Relaxed structures: CdInAlO4

In CdInAlO4, one Al atom in 4 was replaced by Ga, Ge or Pb. All runs used one cell of 28 atoms, in which the atoms and the lattice relaxed.

Ga substituting for Al in CdInAlO4 (R3m), 1 in 4, relaxed in PBE (VASP):
{"group": "R3m", "cell": {"a": 6.759, "c": 27.3}, "sites": [["Al", "9b", 0.1668, 0.3335, 0.1173], ["Cd", "3a", 0, 0, 0.2219], ["Cd", "9b", 0.0049, 0.5025, 0.222], ["Ga", "3a", 0, 0, 0.7848], ["In", "3a", 0, 0, 0.0094], ["In", "9b", 0.0011, 0.5006, 0.0095], ["O", "3a", 0, 0, 0.1155], ["O", "3a", 0, 0, 0.3022], ["O", "3a", 0, 0, 0.7129], ["O", "3a", 0, 0, 0.8552], ["O", "9b", 0.0005, 0.5003, 0.3022], ["O", "9b", 0.0014, 0.5007, 0.7139], ["O", "9b", 0.0022, 0.5011, 0.8522], ["O", "9b", 0.0117, 0.5058, 0.1156]]}

Ge substituting for Al in CdInAlO4 (R3m), 1 in 4, relaxed in PBE (VASP):
{"group": "R3m", "cell": {"a": 6.76, "c": 27.436}, "sites": [["Al", "9b", 0.1698, 0.3396, 0.0495], ["Cd", "3a", 0, 0, 0.2788], ["Cd", "9b", 0.1691, 0.3383, 0.6106], ["Ge", "3a", 0, 0, 0.7157], ["In", "3a", 0, 0, 0.4901], ["In", "9b", 0.1681, 0.3362, 0.8248], ["O", "3a", 0, 0, 0.1981], ["O", "3a", 0, 0, 0.3848], ["O", "3a", 0, 0, 0.6477], ["O", "3a", 0, 0, 0.7852], ["O", "9b", 0.0016, 0.5008, 0.6492], ["O", "9b", 0.0028, 0.5014, 0.7847], ["O", "9b", 0.0057, 0.5029, 0.3843], ["O", "9b", 0.1667, 0.3334, 0.5301]]}

Pb substituting for Al in CdInAlO4 (R3m), 1 in 4, spin-polarized, relaxed in PBE (VASP):
{"group": "R3m", "cell": {"a": 6.871, "c": 27.6}, "sites": [["Al", "9b", 0.1676, 0.3353, 0.6161], ["Cd", "3a", 0, 0, 0.7207], ["Cd", "9b", 0.0215, 0.5107, 0.7234], ["In", "3a", 0, 0, 0.5081], ["In", "9b", 0.0037, 0.5019, 0.5081], ["O", "3a", 0, 0, 0.2084], ["O", "3a", 0, 0, 0.3695], ["O", "3a", 0, 0, 0.6149], ["O", "3a", 0, 0, 0.8015], ["O", "9b", 0.0019, 0.501, 0.8027], ["O", "9b", 0.0041, 0.502, 0.2128], ["O", "9b", 0.0051, 0.5026, 0.3514], ["O", "9b", 0.0413, 0.5206, 0.6148], ["Pb", "3a", 0, 0, 0.289]]}
